Relaxed structures: Si

One point defect at a time was put into pure Si: Si vacancy; Si interstitial; Cu interstitial. The perfect cell has 36 atoms. Its lattice was held, and the atoms relaxed.

Si (P-3m1), relaxed in PBE (Quantum ESPRESSO):
{"group": "P-3m1", "cell": {"a": 3.85, "c": 6.361}, "sites": [["Si", "2d", "1/3", "2/3", 0.5629], ["Si", "2d", "1/3", "2/3", 0.9371]]}

A neutral Si vacancy in Si (P-3m1), 36-atom cell, spin-polarized, relaxed in PBE (Quantum ESPRESSO):
{"group": "R3m", "cell": {"a": 11.551, "c": 19.083}, "sites": [["Si", "3a", 0, 0, 0.0269], ["Si", "3a", 0, 0, 0.243], ["Si", "3a", 0, 0, 0.3678], ["Si", "3a", 0, 0, 0.5771], ["Si", "3a", 0, 0, 0.7015], ["Si", "9b", 0.2116, 0.1058, 0.8705], ["Si", "9b", 0.2191, 0.1095, 0.0741], ["Si", "9b", 0.2212, 0.1106, 0.7456], ["Si", "9b", 0.2213, 0.1107, 0.2004], ["Si", "9b", 0.2215, 0.1108, 0.5344], ["Si", "9b", 0.2219, 0.111, 0.41], ["Si", "18c", 0.0003, 0.3306, 0.9098], ["Si", "18c", 0.0005, 0.3335, 0.3683]]}

A neutral Si interstitial in Si (P-3m1), 36-atom cell, spin-polarized, relaxed in PBE (Quantum ESPRESSO):
{"group": "R3m", "cell": {"a": 11.551, "c": 19.083}, "sites": [["Si", "3a", 0, 0, 0.0781], ["Si", "9b", 0.1071, 0.2142, 0.6441], ["Si", "9b", 0.1082, 0.2165, 0.8566], ["Si", "9b", 0.1094, 0.5547, 0.8534], ["Si", "9b", 0.1103, 0.2205, 0.9813], ["Si", "9b", 0.1104, 0.5552, 0.9785], ["Si", "9b", 0.1105, 0.221, 0.5201], ["Si", "9b", 0.2181, 0.4362, 0.6879], ["Si", "9b", 0.22, 0.44, 0.8135], ["Si", "9b", 0.2213, 0.1107, 0.478], ["Si", "9b", 0.2214, 0.1107, 0.3536], ["Si", "9b", 0.2219, 0.4438, 0.4797], ["Si", "9b", 0.222, 0.444, 0.355]]}

A neutral Cu interstitial in Si (P-3m1), 36-atom cell, relaxed in PBE (Quantum ESPRESSO):
{"group": "R3m", "cell": {"a": 11.551, "c": 19.083}, "sites": [["Cu", "3a", 0, 0, 0.0852], ["Si", "9b", 0.1095, 0.219, 0.8541], ["Si", "9b", 0.1099, 0.2198, 0.6453], ["Si", "9b", 0.1102, 0.5551, 0.8548], ["Si", "9b", 0.111, 0.2219, 0.5206], ["Si", "9b", 0.111, 0.5555, 0.6453], ["Si", "9b", 0.111, 0.222, 0.3128], ["Si", "9b", 0.2214, 0.4427, 0.8134], ["Si", "9b", 0.2216, 0.4433, 0.687], ["Si", "9b", 0.2219, 0.4439, 0.4787], ["Si", "9b", 0.222, 0.111, 0.4789], ["Si", "9b", 0.2221, 0.4443, 0.3542], ["Si", "9b", 0.2221, 0.4443, 0.0209]]}
